Pb6GaBi (R-3m)

Pb6GaBi was derived from Cd6GaBi (R-3m; itself made from Li3Ge by substitution) by replacing Cd by Pb.

Method
PBE: plane-wave DFT (GPAW), gave the structure
PET-OMat-S: machine-learned potential, relaxed for itself

Computing times, on virtual CPUs of a shared server
Method | k-points | One run
PBE (GPAW) | 9×9×9 | 5.6 min on 8 CPUs
r2SCAN (VASP) | 9×9×9 | not given
PET-OMat-S | n/a | under 1 s on 1 CPU
One run is the wall time to compute the 8-atom cell from scratch, at fixed geometry with those k-points, plus any analysis of its bands, orbitals and charges, which differs between methods.

A machine-learned potential finds that this structure, once disturbed, distorts and gains at least 41 meV per atom. The density of states is a broadened average over interpolated bands, and can be 20% or more from the value at the Fermi level itself.

Properties
Property | Method and value
Formation energy (eV/atom) | PBE gives 0.063, PET-OMat-S gives 0.071
Volume per atom (Å³) | PBE gives 30.54, PET-OMat-S gives 31.07
Density of states at E_F (states/eV per atom) | PBE gives 0.62

It has no band gap in PBE.

Stability
At 0 K, PET-OMat-S finds almost no stiffness against one strain. In PBE it is unstable against its elements.

Structure
The crystal is trigonal (R-3m). Its primitive cell in extended XYZ format, in Å:
8
Lattice="5.5322 0 0 -2.7661 -4.791 0 0 3.194 -9.2187" pbc="T T T"
Ga 2.766 1.597 -4.609
Pb 2.766 1.597 -8.012
Pb 2.766 -1.597 -5.75
Pb 0 0 -6.817
Pb 0 0 -3.468
Pb 0 -3.194 -1.207
Pb 2.766 -1.597 -2.402
Bi 0 0 0